Relaxed structures: Cu6Fe2SnS8

In Cu6Fe2SnS8, every Sn atom was replaced by Ge or Zr. Each began in the structure of Cu6Fe2SnS8, and the atoms and the lattice relaxed within its symmetry.

Cu6Fe2SnS8 (P-4m2), spin-polarized, not the ground state, relaxed in r2SCAN (VASP):
{"group": "P-4m2", "cell": {"a": 7.592, "c": 5.295}, "sites": [["Cu", "2g", 0, 0.5, 0.4972], ["Cu", "4h", 0.2509, 0.2509, 0], ["Fe", "1a", 0, 0, 0], ["Fe", "1d", 0, 0, 0.5], ["S", "4j", 0, 0.2497, 0.2508], ["S", "4k", 0.2363, 0.5, 0.7602], ["Sn", "1c", 0.5, 0.5, 0.5]]}

Cu6Fe2SnS8 (P-4m2), spin-polarized, not the ground state, relaxed in PBEsol (VASP):
{"group": "P-4m2", "cell": {"a": 7.497, "c": 5.182}, "sites": [["Cu", "2g", 0, 0.5, 0.4813], ["Cu", "4h", 0.2496, 0.2496, 0], ["Fe", "1a", 0, 0, 0], ["Fe", "1d", 0, 0, 0.5], ["S", "4j", 0, 0.2384, 0.2577], ["S", "4k", 0.2306, 0.5, 0.7613], ["Sn", "1c", 0.5, 0.5, 0.5]]}

Cu6Fe2GeS8 (P-4m2), spin-polarized, not the ground state, relaxed in PBEsol (VASP):
{"group": "P-4m2", "cell": {"a": 7.383, "c": 5.184}, "sites": [["Cu", "2g", 0, 0.5, 0.4865], ["Cu", "4h", 0.2542, 0.2542, 0], ["Fe", "1a", 0, 0, 0], ["Fe", "1d", 0, 0, 0.5], ["Ge", "1c", 0.5, 0.5, 0.5], ["S", "4j", 0, 0.2406, 0.254], ["S", "4k", 0.2459, 0.5, 0.7437]]}

Cu6Fe2ZrS8 (P-4m2), spin-polarized, not the ground state, relaxed in PBEsol (VASP):
{"group": "P-4m2", "cell": {"a": 7.486, "c": 5.19}, "sites": [["Cu", "2g", 0, 0.5, 0.4767], ["Cu", "4h", 0.2511, 0.2511, 0], ["Fe", "1a", 0, 0, 0], ["Fe", "1d", 0, 0, 0.5], ["S", "4j", 0, 0.2369, 0.2579], ["S", "4k", 0.2307, 0.5, 0.759], ["Zr", "1c", 0.5, 0.5, 0.5]]}
